Relaxed structures: Cu2Ga2SeTe3

One point defect at a time was put into Cu2Ga2SeTe3: Ga-on-Cu antisite; Se vacancy. The perfect cell has 32 atoms. Its lattice was held, and the atoms relaxed.

A neutral Ga-on-Cu antisite in Cu2Ga2SeTe3 (C2), 32-atom cell, relaxed in r2SCAN:
32
Lattice="-2.646 5.934 5.3007 -2.646 -5.934 5.3007 13.1491 0 0.0287" pbc="T T T"
Cu 11.188 -0.006 0.76
Ga 7.189 -0.149 2.066
Se 5.271 -1.589 2.647
Se 11.778 1.481 2.561
Ga 9.875 -3.179 3.265
Ga 3.418 -0.101 3.291
Ga 9.839 2.9 3.279
Te 1.42 -1.707 3.988
Te 7.782 -4.53 4.075
Te 7.84 1.404 4.085
Te 1.264 4.38 4.063
Cu 5.839 -2.956 4.545
Ga -0.655 -0.023 4.492
Cu 5.892 2.968 4.575
Te 3.93 1.499 5.327
Te 10.499 4.483 5.285
Te 3.942 -4.47 5.369
Te 10.419 -1.584 5.359
Cu 1.994 -2.977 6.133
Cu 8.536 0.007 6.094
Cu 1.984 2.98 6.063
Te 6.553 -1.532 6.533
Te 0.035 -4.535 6.555
Te 6.609 4.367 6.587
Te 0.053 1.432 6.684
Ga -2.179 2.786 7.245
Ga 4.501 -0.121 7.336
Ga -2.003 -3.107 7.352
Se 2.637 -1.602 7.98
Se 9.133 1.312 8.011
Ga 0.753 -0.185 8.676
Cu -3.327 -0.001 9.857

A neutral Ga-on-Cu antisite in Cu2Ga2SeTe3 (C2), 32-atom cell, relaxed in PBEsol:
32
Lattice="-2.6255 5.885 5.2613 -2.6255 -5.885 5.2613 13.0819 0 0.0458" pbc="T T T"
Cu 11.134 -0.005 0.782
Ga 7.15 -0.145 2.055
Se 5.246 -1.602 2.635
Se 11.721 1.439 2.572
Ga 9.827 -3.15 3.248
Ga 3.41 -0.097 3.274
Ga 9.784 2.868 3.274
Te 1.416 -1.699 3.97
Te 7.745 -4.491 4.083
Te 7.784 1.389 4.085
Te 1.256 4.346 4.053
Cu 5.818 -2.929 4.517
Ga -0.636 -0.027 4.473
Cu 5.858 2.947 4.545
Te 3.925 -4.404 5.332
Te 10.37 -1.558 5.334
Te 3.914 1.506 5.3
Te 10.451 4.467 5.26
Cu 1.98 2.96 6.026
Cu 1.988 -2.944 6.097
Cu 8.506 0.009 6.063
Te 0.056 -4.501 6.492
Te 6.545 -1.524 6.48
Te 6.587 4.332 6.526
Te 0.065 1.429 6.633
Ga -2.169 2.766 7.185
Ga -1.978 -3.088 7.304
Ga 4.5 -0.119 7.295
Se 2.639 -1.609 7.927
Se 9.098 1.279 7.966
Ga 0.764 -0.186 8.621
Cu -3.295 0.003 9.781

A neutral Se vacancy in Cu2Ga2SeTe3 (C2), 32-atom cell, relaxed in r2SCAN:
{"group": "C2", "cell": {"a": 11.849, "b": 11.868, "c": 13.149, "beta": 116.4}, "sites": [["Cu", "4c", 0.1724, 0.2514, 0.1258], ["Cu", "4c", 0.1809, 0.7449, 0.1138], ["Cu", "4c", 0.1878, 0.9896, 0.6247], ["Cu", "4c", 0.2306, 0.5372, 0.6535], ["Ga", "4c", 0.0351, 0.2653, 0.4121], ["Ga", "4c", 0.0538, 0.5055, 0.8746], ["Ga", "4c", 0.0618, 0.0119, 0.8784], ["Ga", "4c", 0.0636, 0.7632, 0.3822], ["Se", "2a", 0, 0.1315, 0], ["Se", "2a", 0, 0.6273, 0], ["Se", "2b", 0, 0.8838, 0.5], ["Te", "4c", 0.1189, 0.3686, 0.2658], ["Te", "4c", 0.1267, 0.6373, 0.7531], ["Te", "4c", 0.1292, 0.8777, 0.2439], ["Te", "4c", 0.1346, 0.1263, 0.7471], ["Te", "4c", 0.2423, 0.1306, 0.5027], ["Te", "4c", 0.246, 0.3754, 0.0034]]}

A neutral Se vacancy in Cu2Ga2SeTe3 (C2), 32-atom cell, relaxed in PBEsol:
{"group": "C2", "cell": {"a": 11.76, "b": 11.77, "c": 13.082, "beta": 116.32}, "sites": [["Cu", "4c", 0.1722, 0.2504, 0.1258], ["Cu", "4c", 0.1811, 0.7443, 0.1129], ["Cu", "4c", 0.1872, 0.9897, 0.6241], ["Cu", "4c", 0.2305, 0.5367, 0.6536], ["Ga", "4c", 0.0337, 0.2683, 0.4117], ["Ga", "4c", 0.0529, 0.5051, 0.8744], ["Ga", "4c", 0.0613, 0.0118, 0.8779], ["Ga", "4c", 0.0647, 0.7634, 0.3828], ["Se", "2a", 0, 0.1334, 0], ["Se", "2a", 0, 0.6295, 0], ["Se", "2b", 0, 0.8863, 0.5], ["Te", "4c", 0.1211, 0.3676, 0.2663], ["Te", "4c", 0.1272, 0.6376, 0.7532], ["Te", "4c", 0.131, 0.8767, 0.2431], ["Te", "4c", 0.1356, 0.1268, 0.7467], ["Te", "4c", 0.2403, 0.1299, 0.5016], ["Te", "4c", 0.2456, 0.3737, 0.004]]}
